Computed properties of Li2TlIn (F-43m)

This crystal was built from Na2TlIn (F-43m; itself made from NaTl by substitution) by replacing Na by Li.

How was it computed?
VASP relaxed the cell in PBE, with PBE PAW potentials (Li_sv, In_d, Tl_d), a 520 eV cutoff, Gaussian smearing of 0.1 eV. A copy was also relaxed with the machine-learned potential PET-OMat-S and AM05 (Quantum ESPRESSO).

Computing times, on virtual CPUs of a shared server
Method | k-points | One run
PBE (VASP) | 9×9×9 | not given
AM05 (Quantum ESPRESSO) | 9×9×9 | 1.7 min on 1 CPU
MS2 (GPAW) | 9×9×9 | not given
PET-OMat-S | n/a | under 1 s on 1 CPU
One run is the wall time to compute the 4-atom cell from scratch, at fixed geometry with those k-points, plus any analysis of its bands, orbitals and charges, which differs between methods.

A machine-learned potential finds that this structure, once disturbed, distorts and gains at least 62 meV per atom. The density of states is a broadened average over interpolated bands, and can be 20% or more from the value at the Fermi level itself. The Fermi velocity is from interpolated bands, which at times puts it 10 to 20% too low.

Where are the atoms?
The crystal is cubic (F-43m). Its primitive cell in fractional coordinates:
a, b, c = 4.963, 4.963, 4.963 Å; α, β, γ = 60°, 60°, 60°
Li 0 0 0
Li 0.75 0.75 0.75
In 0.5 0.5 0.5
Tl 0.25 0.25 0.25

What does the calculation predict?
Property | PBE | PET-OMat-S | AM05
Formation energy (eV/atom) | −0.205 | −0.175 | −0.216
Volume per atom (Å³) | 21.60 | 22.08 | 20.34
Density of states at E_F (states/eV per atom) | 0.26 | n/a | 0.23
Highest phonon at Γ (cm⁻¹) | 238 | 220 | n/a
Mean Fermi velocity (10⁵ m/s) | 7.4 | n/a | 7.7

It has no band gap in PBE.

What is known of its stability?
At 0 K, PBE finds almost no stiffness against one strain.